Crystal record: HfTaNb2Si8 (Imm2)

HfTaNb2Si8 was built from HfTiNb2Si8 (Imm2; itself made from TiSi2 by substitution) by replacing Ti by Ta.

How was it computed?
GPAW relaxed the cell in PBEsol, with GPAW's PBE PAW data sets, plane waves to 550 eV, Gaussian smearing of 0.1 eV. A copy was also relaxed with the machine-learned potential MACE-MPA-0.

Computing times, on virtual CPUs of a shared server
Method | k-points | One run
PBEsol (GPAW) | 8×8×8 | 5.6 min on 8 CPUs
r2SCAN (VASP) | 8×8×8 | not given
MACE-MPA-0 | n/a | under 1 s on 1 CPU
One run is the wall time to compute the 12-atom cell from scratch, at fixed geometry with those k-points, plus any analysis of its bands, orbitals and charges, which differs between methods.

The density of states is a broadened average over interpolated bands, and can be 20% or more from the value at the Fermi level itself.

Where are the atoms?
data_HfTaNb2Si8
_symmetry_space_group_name_H-M 'Imm2'
_symmetry_Int_Tables_number 44
_cell_length_a 3.561
_cell_length_b 7.178
_cell_length_c 14.138
_cell_angle_alpha 90
_cell_angle_beta 90
_cell_angle_gamma 90
loop_
_atom_site_label
_atom_site_fract_x
_atom_site_fract_y
_atom_site_fract_z
Si1 0 0.5 0.4395
Si2 0 0.2565 0.5558
Si3 0.5 0 0.252
Si4 0 0.2483 0.251
Si5 0 0 0.4424
Si6 0 0 0.7514
Ta1 0 0 0.1107
Nb1 0 0.2505 0.8925
Hf1 0 0.5 0.1054

What is known of its stability?
At 0 K, MACE-MPA-0 finds no imaginary vibration in a supercell of 24 atoms.

What does the calculation predict?
Formation energy (eV/atom): PBEsol gives −0.492, MACE-MPA-0 gives −0.450
Volume per atom (Å³): PBEsol gives 15.06, MACE-MPA-0 gives 15.16
Bulk modulus (GPa): MACE-MPA-0 gives 173
Density of states within 0.4 eV of E_F (states/eV per atom): PBEsol gives 0.42

It has no band gap in PBEsol.